Relaxed structures: TiCu2Sb

In TiCu2Sb, every Cu atom was replaced by Zn, Pd or Ag. Each began in the structure of TiCu2Sb, and the atoms and the lattice relaxed within its symmetry.

TiCu2Sb (P4/mmm), relaxed in BLYP (VASP):
{"group": "P4/mmm", "cell": {"a": 3.992, "c": 4.204}, "sites": [["Cu", "2e", 0, 0.5, 0.5], ["Sb", "1c", 0.5, 0.5, 0], ["Ti", "1a", 0, 0, 0]]}

TiCu2Sb (P4/mmm), relaxed in r2SCAN+SOC (our DFT code):
{"group": "P4/mmm", "cell": {"a": 3.901, "c": 4.024}, "sites": [["Cu", "2e", 0, 0.5, 0.5], ["Sb", "1c", 0.5, 0.5, 0], ["Ti", "1a", 0, 0, 0]]}

TiCu2Sb (P4/mmm), relaxed in MS-B86bl (VASP):
{"group": "P4/mmm", "cell": {"a": 3.916, "c": 3.985}, "sites": [["Cu", "2e", 0, 0.5, 0.5], ["Sb", "1c", 0.5, 0.5, 0], ["Ti", "1a", 0, 0, 0]]}

TiCu2Sb (P4/mmm), relaxed in HISS (our DFT code):
{"group": "P4/mmm", "cell": {"a": 3.874, "c": 4.086}, "sites": [["Cu", "2e", 0, 0.5, 0.5], ["Sb", "1c", 0.5, 0.5, 0], ["Ti", "1a", 0, 0, 0]]}

TiCu2Sb (P4/mmm), relaxed in LDA (SIESTA):
{"group": "P4/mmm", "cell": {"a": 3.843, "c": 3.96}, "sites": [["Cu", "2e", 0, 0.5, 0.5], ["Sb", "1c", 0.5, 0.5, 0], ["Ti", "1a", 0, 0, 0]]}

TiZn2Sb (P4/mmm), relaxed in PBEsol (our DFT code):
{"group": "P4/mmm", "cell": {"a": 4.009, "c": 4.158}, "sites": [["Sb", "1c", 0.5, 0.5, 0], ["Ti", "1a", 0, 0, 0], ["Zn", "2e", 0, 0.5, 0.5]]}

TiZn2Sb (P4/mmm), relaxed in BLYP (VASP):
{"group": "P4/mmm", "cell": {"a": 4.147, "c": 4.407}, "sites": [["Sb", "1c", 0.5, 0.5, 0], ["Ti", "1a", 0, 0, 0], ["Zn", "2e", 0, 0.5, 0.5]]}

TiZn2Sb (P4/mmm), relaxed in r2SCAN+SOC (our DFT code):
{"group": "P4/mmm", "cell": {"a": 4.053, "c": 4.153}, "sites": [["Sb", "1c", 0.5, 0.5, 0], ["Ti", "1a", 0, 0, 0], ["Zn", "2e", 0, 0.5, 0.5]]}

TiZn2Sb (P4/mmm), relaxed in MS-B86bl (VASP):
{"group": "P4/mmm", "cell": {"a": 4.075, "c": 4.149}, "sites": [["Sb", "1c", 0.5, 0.5, 0], ["Ti", "1a", 0, 0, 0], ["Zn", "2e", 0, 0.5, 0.5]]}

TiZn2Sb (P4/mmm), relaxed in HSE06 (our DFT code):
{"group": "P4/mmm", "cell": {"a": 4.053, "c": 4.193}, "sites": [["Sb", "1c", 0.5, 0.5, 0], ["Ti", "1a", 0, 0, 0], ["Zn", "2e", 0, 0.5, 0.5]]}

TiZn2Sb (P4/mmm), relaxed in HISS (our DFT code):
{"group": "P4/mmm", "cell": {"a": 4.037, "c": 4.166}, "sites": [["Sb", "1c", 0.5, 0.5, 0], ["Ti", "1a", 0, 0, 0], ["Zn", "2e", 0, 0.5, 0.5]]}

TiZn2Sb (P4/mmm), relaxed in LDA (SIESTA):
{"group": "P4/mmm", "cell": {"a": 3.958, "c": 4.099}, "sites": [["Sb", "1c", 0.5, 0.5, 0], ["Ti", "1a", 0, 0, 0], ["Zn", "2e", 0, 0.5, 0.5]]}

TiPd2Sb (P4/mmm), relaxed in BLYP (VASP):
{"group": "P4/mmm", "cell": {"a": 4.131, "c": 4.232}, "sites": [["Pd", "2e", 0, 0.5, 0.5], ["Sb", "1c", 0.5, 0.5, 0], ["Ti", "1a", 0, 0, 0]]}

TiPd2Sb (P4/mmm), relaxed in r2SCAN+SOC (our DFT code):
{"group": "P4/mmm", "cell": {"a": 4.019, "c": 4.123}, "sites": [["Pd", "2e", 0, 0.5, 0.5], ["Sb", "1c", 0.5, 0.5, 0], ["Ti", "1a", 0, 0, 0]]}

TiPd2Sb (P4/mmm), relaxed in MS-B86bl (VASP):
{"group": "P4/mmm", "cell": {"a": 4.019, "c": 4.094}, "sites": [["Pd", "2e", 0, 0.5, 0.5], ["Sb", "1c", 0.5, 0.5, 0], ["Ti", "1a", 0, 0, 0]]}

TiPd2Sb (P4/mmm), relaxed in LDA (SIESTA):
{"group": "P4/mmm", "cell": {"a": 3.96, "c": 4.075}, "sites": [["Pd", "2e", 0, 0.5, 0.5], ["Sb", "1c", 0.5, 0.5, 0], ["Ti", "1a", 0, 0, 0]]}

TiAg2Sb (P4/mmm), relaxed in PBEsol (our DFT code):
{"group": "P4/mmm", "cell": {"a": 3.985, "c": 4.521}, "sites": [["Ag", "2e", 0, 0.5, 0.5], ["Sb", "1c", 0.5, 0.5, 0], ["Ti", "1a", 0, 0, 0]]}

TiAg2Sb (P4/mmm), relaxed in BLYP (VASP):
{"group": "P4/mmm", "cell": {"a": 4.09, "c": 4.881}, "sites": [["Ag", "2e", 0, 0.5, 0.5], ["Sb", "1c", 0.5, 0.5, 0], ["Ti", "1a", 0, 0, 0]]}

TiAg2Sb (P4/mmm), relaxed in r2SCAN+SOC (our DFT code):
{"group": "P4/mmm", "cell": {"a": 4.007, "c": 4.63}, "sites": [["Ag", "2e", 0, 0.5, 0.5], ["Sb", "1c", 0.5, 0.5, 0], ["Ti", "1a", 0, 0, 0]]}

TiAg2Sb (P4/mmm), relaxed in MS-B86bl (VASP):
{"group": "P4/mmm", "cell": {"a": 4.027, "c": 4.525}, "sites": [["Ag", "2e", 0, 0.5, 0.5], ["Sb", "1c", 0.5, 0.5, 0], ["Ti", "1a", 0, 0, 0]]}

TiAg2Sb (P4/mmm), relaxed in HSE06 (our DFT code):
{"group": "P4/mmm", "cell": {"a": 4.002, "c": 4.63}, "sites": [["Ag", "2e", 0, 0.5, 0.5], ["Sb", "1c", 0.5, 0.5, 0], ["Ti", "1a", 0, 0, 0]]}

TiAg2Sb (P4/mmm), relaxed in HISS (our DFT code):
{"group": "P4/mmm", "cell": {"a": 3.991, "c": 4.633}, "sites": [["Ag", "2e", 0, 0.5, 0.5], ["Sb", "1c", 0.5, 0.5, 0], ["Ti", "1a", 0, 0, 0]]}

TiAg2Sb (P4/mmm), relaxed in LDA (SIESTA):
{"group": "P4/mmm", "cell": {"a": 3.95, "c": 4.499}, "sites": [["Ag", "2e", 0, 0.5, 0.5], ["Sb", "1c", 0.5, 0.5, 0], ["Ti", "1a", 0, 0, 0]]}

TiAg2Sb (P4/mmm), held on the lattice of TiCu2Sb, relaxed in r2SCAN (our DFT code):
{"group": "P4/mmm", "cell": {"a": 3.903, "c": 4.019}, "sites": [["Ag", "2e", 0, 0.5, 0.5], ["Sb", "1c", 0.5, 0.5, 0], ["Ti", "1a", 0, 0, 0]]}

TiAg2Sb (P4/mmm), held on the lattice of TiCu2Sb, relaxed in PBEsol (our DFT code):
{"group": "P4/mmm", "cell": {"a": 3.876, "c": 3.987}, "sites": [["Ag", "2e", 0, 0.5, 0.5], ["Sb", "1c", 0.5, 0.5, 0], ["Ti", "1a", 0, 0, 0]]}

TiAg2Sb (P4/mmm), held on the lattice of TiCu2Sb, relaxed in BLYP (VASP):
{"group": "P4/mmm", "cell": {"a": 3.992, "c": 4.204}, "sites": [["Ag", "2e", 0, 0.5, 0.5], ["Sb", "1c", 0.5, 0.5, 0], ["Ti", "1a", 0, 0, 0]]}

TiAg2Sb (P4/mmm), held on the lattice of TiCu2Sb, relaxed in r2SCAN+SOC (our DFT code):
{"group": "P4/mmm", "cell": {"a": 3.901, "c": 4.024}, "sites": [["Ag", "2e", 0, 0.5, 0.5], ["Sb", "1c", 0.5, 0.5, 0], ["Ti", "1a", 0, 0, 0]]}

TiAg2Sb (P4/mmm), held on the lattice of TiCu2Sb, relaxed in MS-B86bl (VASP):
{"group": "P4/mmm", "cell": {"a": 3.916, "c": 3.985}, "sites": [["Ag", "2e", 0, 0.5, 0.5], ["Sb", "1c", 0.5, 0.5, 0], ["Ti", "1a", 0, 0, 0]]}

TiAg2Sb (P4/mmm), held on the lattice of TiCu2Sb, relaxed in HSE06 (our DFT code):
{"group": "P4/mmm", "cell": {"a": 3.889, "c": 4.091}, "sites": [["Ag", "2e", 0, 0.5, 0.5], ["Sb", "1c", 0.5, 0.5, 0], ["Ti", "1a", 0, 0, 0]]}

TiAg2Sb (P4/mmm), held on the lattice of TiCu2Sb, relaxed in HISS (our DFT code):
{"group": "P4/mmm", "cell": {"a": 3.874, "c": 4.086}, "sites": [["Ag", "2e", 0, 0.5, 0.5], ["Sb", "1c", 0.5, 0.5, 0], ["Ti", "1a", 0, 0, 0]]}

TiAg2Sb (P4/mmm), held on the lattice of TiCu2Sb, relaxed in LDA (SIESTA):
{"group": "P4/mmm", "cell": {"a": 3.843, "c": 3.96}, "sites": [["Ag", "2e", 0, 0.5, 0.5], ["Sb", "1c", 0.5, 0.5, 0], ["Ti", "1a", 0, 0, 0]]}
